Crystal record: Zr4NiSi4 (C2/m)

The starting structure is a calculated one from the Open Quantum Materials Database.

VASP relaxed the cell in r2SCAN, with PBE PAW potentials (Si, Ni, Zr_sv), a 450 eV cutoff, Gaussian smearing of 0.1 eV. That geometry also served for the hybrid HSE06 (VASP). A copy was also relaxed with PBEsol (Quantum ESPRESSO) and the machine-learned potential PET-OMat-S.

Computing times, on virtual CPUs of a shared Intel Xeon server
Method | k-points | One run
r2SCAN (VASP) | 9×9×4 | not given
r2SCAN (GPAW) | 9×9×4 | 6.4 min on 8 CPUs
PBEsol (Quantum ESPRESSO) | 9×9×4 | not given
OFR2 (VASP) | 9×9×4 | not given
SCAN (VASP) | 9×9×4 | not given
HSE06 (VASP) | 8×8×4 | not given
HSE12s (VASP) | 8×8×4 | not given
PET-OMat-S | n/a | under 1 s on 1 CPU
PBEsol+DMFT (w2dynamics) | 10×10×4 | not given
One run is the wall time to compute the 9-atom cell from scratch, at fixed geometry with those k-points, plus any analysis of its bands, orbitals and charges, which differs between methods. HSE06 (VASP) takes its exact exchange from every second k-point along each axis. DMFT's k-points and times are for primitive cells, which can have fewer atoms, and one run covers its bands and all the iterations of its loop.

The properties listed below are for a state with no moment on Ni. HSE06 tends to make a metal's bands too wide and its moments too large, so a GGA is often nearer to measurement. The density of states is a broadened average over interpolated bands, and can be 20% or more from the value at the Fermi level itself.

The crystal is monoclinic (C2/m). Its primitive cell in POSCAR format:
Zr4NiSi4
1.0
4.9257 -1.8675 0.0043
4.9257 1.8675 0.0043
-2.782 0 8.167
Si Ni Zr
4 1 4
Direct
0.3897 0.3897 0.3846
0.6103 0.6103 0.6154
0.4673 0.4673 0.1419
0.5327 0.5327 0.8581
0 0 0
0.1099 0.1099 0.3801
0.8901 0.8901 0.6199
0.2433 0.2433 0.8447
0.7567 0.7567 0.1553

Formation energy (eV/atom): r2SCAN gives −0.968, PBEsol gives −1.008, PET-OMat-S gives −0.927
Volume per atom (Å³): r2SCAN gives 16.70, PBEsol gives 16.36, PET-OMat-S gives 16.83
Bulk modulus (GPa): PET-OMat-S gives 140
Density of states at E_F (states/eV per atom): r2SCAN gives 0.53, HSE06 gives 0.41, PBEsol gives 0.55

It has no band gap in r2SCAN, and the states at the Fermi level are mainly Zr d and Ni d. It has none in HSE06 or HSE12s either. Dynamical mean-field theory (PBEsol+DMFT in w2dynamics; U = 8.5 eV and J = 0.93 eV on Ni d) describes the paramagnet at 600 K. Such results depend on U and J. The paramagnet is a Fermi liquid. It has a mass enhancement of 1.1 and no large unscreened d moment.

At 0 K, PET-OMat-S finds no imaginary vibration in a supercell of 72 atoms.